BaAl4GeSi2 (P4/mmm)

BaAl4GeSi2 was modelled from BaMg4GeSi2 (P4/mmm) by replacing Mg by Al.

How was it computed?
The geometry is from PBEsol (420 eV cutoff) under symmetry constraints. Values from the hybrid HSE06 and r2SCAN follow a separate relaxation.

Computing times, on virtual CPUs of a shared AMD EPYC server
Method | k-points | One run
PBEsol | 8×8×4 | 19 s on 1 CPU
r2SCAN | 8×8×4 | 43 s on 1 CPU
HSE06 | 7×7×3 | 35 s on 2 CPUs
One run is the wall time to compute the 8-atom cell from scratch, at fixed geometry with those k-points, plus any analysis of its bands, orbitals and charges, which differs between methods.

The cell's proportions changed by 34% as it relaxed. PBEsol: This metal's shear constants change too much with the k-mesh or smearing to give. HSE06 tends to make a metal's bands too wide and its moments too large, so a GGA is often nearer to measurement. The density of states is a broadened average over interpolated bands, and can be 20% or more from the value at the Fermi level itself.

Where are the atoms?
The crystal is tetragonal, P4/mmm (No. 123), with a = 4.069 Å, c = 10.164 Å. Its sites are Al 4i (0, 1/2, 0.3275); Si 2h (1/2, 1/2, 0.1804); Ge 1b (0, 0, 1/2); Ba 1a (0, 0, 0).

What does the calculation predict?
Property | PBEsol | HSE06 | r2SCAN
Formation energy (eV/atom) | −0.121 | −0.105 | −0.120
Volume per atom (Å³) | 21.04 | 21.58 | 21.61
Bulk modulus (GPa) | 55 | n/a | n/a
Density of states at E_F (states/eV per atom) | 0.44 | 0.39 | 0.41
Highest phonon at Γ (cm⁻¹) | 351 | n/a | n/a

It has no band gap in PBEsol. It has none in HSE06 either. The machine-learned potential PET-OMat-S has no result, as it relaxes the crystal to another structure.

What is known of its stability?
At 0 K, PBEsol finds an imaginary vibration in a supercell of 144 atoms, which may only come from too few k-points.